Zn2SeTe (Pm)

The starting structure is that of ZnTe (F-43m), with 1/2 of the Te replaced by Se in one ordered arrangement.

VASP relaxed the cell in r2SCAN, with PBE PAW potentials (Zn, Se, Te), a 450 eV cutoff, Gaussian smearing of 0.02 eV. That geometry also served for the hybrid HSE06@PBE (GPAW) and PBE+rVV10L+U (VASP; U = 5 eV on Zn d). A copy was also relaxed with PBEsol (GPAW).

Computing times, on virtual CPUs of a shared server
Method | k-points | One run
r2SCAN (VASP) | 3×6×2 | not given
r2SCAN (GPAW) | 3×6×2 | 7.9 min on 8 CPUs
PBEsol (GPAW) | 3×6×2 | 4.9 min on 2 CPUs
PBE+rVV10L+U (VASP) | 3×6×2 | not given
SCAN (VASP) | 3×6×2 | not given
HSE06@PBE (GPAW) | 2×3×1 | 1.9 min on 2 CPUs
One run is the wall time to compute the 12-atom cell from scratch, at fixed geometry with those k-points, plus any analysis of its bands, orbitals and charges, which differs between methods.

Spin-orbit coupling is left out of the properties listed below, though the crystal holds Te.

Band gap (eV): r2SCAN gives 1.50, HSE06@PBE gives 1.87, PBEsol gives 0.97, PBE+rVV10L+U gives 1.12
Formation energy (eV/atom): r2SCAN gives −0.686, PBEsol gives −0.517
Volume per atom (Å³): r2SCAN gives 25.53, PBEsol gives 24.92
Harmonic-mean electron mass (m_e): r2SCAN gives 0.120, PBEsol gives 0.087
Harmonic-mean hole mass (m_e): r2SCAN gives 0.25, PBEsol gives 0.20

In r2SCAN the gap is direct; the valence edge is mainly Te p.

At 0 K, the machine-learned potential PET-OMat-S+D3(BJ) finds no imaginary vibration in a supercell of 24 atoms.

The crystal is monoclinic, Pm (No. 6), with a = 7.205 Å, b = 4.172 Å, c = 10.190 Å, β = 90.2°. Its sites are Zn 1a (0.349, 0, 0.1805), 1b (0.818, 1/2, 0.1533), 1a (0.985, 0, 0.5005), 1b (0.516, 1/2, 0.4990), 1a (0.677, 0, 0.8243), 1b (0.153, 1/2, 0.8422); Se 1b (0.506, 1/2, 0.2560), 1a (0.666, 0, 0.5822), 1b (0.826, 1/2, 0.9098); Te 1a (0.995, 0, 0.2441), 1b (0.168, 1/2, 0.5846), 1a (0.340, 0, 0.9236).